Relaxed structures: B3N2P

In B3N2P, every P atom was replaced by As or Sb. Each began in the structure of B3N2P, and the atoms and the lattice relaxed within its symmetry.

B3N2P (P3m1), relaxed in BEEF-vdW (VASP):
{"group": "P3m1", "cell": {"a": 2.794, "c": 6.936}, "sites": [["B", "1a", 0, 0, 0.6342], ["B", "1b", "1/3", "2/3", 0.0365], ["B", "1c", "2/3", "1/3", 0.3361], ["N", "1b", "1/3", "2/3", 0.2637], ["N", "1c", "2/3", "1/3", 0.5615], ["P", "1a", 0, 0, 0.918]]}

B3N2P (P3m1), relaxed in rev-vdW-DF2 (CP2K):
{"group": "P3m1", "cell": {"a": 2.794, "c": 6.932}, "sites": [["B", "1a", 0, 0, 0.6341], ["B", "1b", "1/3", "2/3", 0.0363], ["B", "1c", "2/3", "1/3", 0.3359], ["N", "1b", "1/3", "2/3", 0.2638], ["N", "1c", "2/3", "1/3", 0.5616], ["P", "1a", 0, 0, 0.9182]]}

B3N2As (P3m1), relaxed in BEEF-vdW (VASP):
{"group": "P3m1", "cell": {"a": 2.864, "c": 7.146}, "sites": [["As", "1a", 0, 0, 0.9162], ["B", "1a", 0, 0, 0.6245], ["B", "1b", "1/3", "2/3", 0.0495], ["B", "1c", "2/3", "1/3", 0.3375], ["N", "1b", "1/3", "2/3", 0.2669], ["N", "1c", "2/3", "1/3", 0.5554]]}

B3N2Sb (P3m1), unstable to distortion according to a learned potential, relaxed in r2SCAN (our DFT code):
{"group": "P3m1", "cell": {"a": 2.706, "c": 9.729}, "sites": [["B", "1a", 0, 0, 0.5744], ["B", "1b", "1/3", "2/3", 0.156], ["B", "1c", "2/3", "1/3", 0.3639], ["N", "1b", "1/3", "2/3", 0.3112], ["N", "1c", "2/3", "1/3", 0.5244], ["Sb", "1a", 0, 0, 0.8201]]}

B3N2Sb (P3m1), unstable to distortion according to a learned potential, relaxed in BEEF-vdW (VASP):
{"group": "P3m1", "cell": {"a": 2.725, "c": 9.677}, "sites": [["B", "1a", 0, 0, 0.5755], ["B", "1b", "1/3", "2/3", 0.153], ["B", "1c", "2/3", "1/3", 0.363], ["N", "1b", "1/3", "2/3", 0.3096], ["N", "1c", "2/3", "1/3", 0.5248], ["Sb", "1a", 0, 0, 0.8241]]}

B3N2Sb (P3m1), unstable to distortion according to a learned potential, relaxed in rev-vdW-DF2 (CP2K):
{"group": "P3m1", "cell": {"a": 2.732, "c": 9.597}, "sites": [["B", "1a", 0, 0, 0.5767], ["B", "1b", "1/3", "2/3", 0.1505], ["B", "1c", "2/3", "1/3", 0.3626], ["N", "1b", "1/3", "2/3", 0.3084], ["N", "1c", "2/3", "1/3", 0.5253], ["Sb", "1a", 0, 0, 0.8266]]}

B3N2As (P3m1), held on the lattice of B3N2P, relaxed in r2SCAN (our DFT code):
{"group": "P3m1", "cell": {"a": 2.785, "c": 6.913}, "sites": [["As", "1a", 0, 0, 0.9142], ["B", "1a", 0, 0, 0.6246], ["B", "1b", "1/3", "2/3", 0.049], ["B", "1c", "2/3", "1/3", 0.3369], ["N", "1b", "1/3", "2/3", 0.2682], ["N", "1c", "2/3", "1/3", 0.5572]]}

B3N2As (P3m1), held on the lattice of B3N2P, relaxed in BEEF-vdW (VASP):
{"group": "P3m1", "cell": {"a": 2.794, "c": 6.936}, "sites": [["As", "1a", 0, 0, 0.9131], ["B", "1a", 0, 0, 0.6233], ["B", "1b", "1/3", "2/3", 0.0509], ["B", "1c", "2/3", "1/3", 0.3369], ["N", "1b", "1/3", "2/3", 0.2689], ["N", "1c", "2/3", "1/3", 0.5569]]}
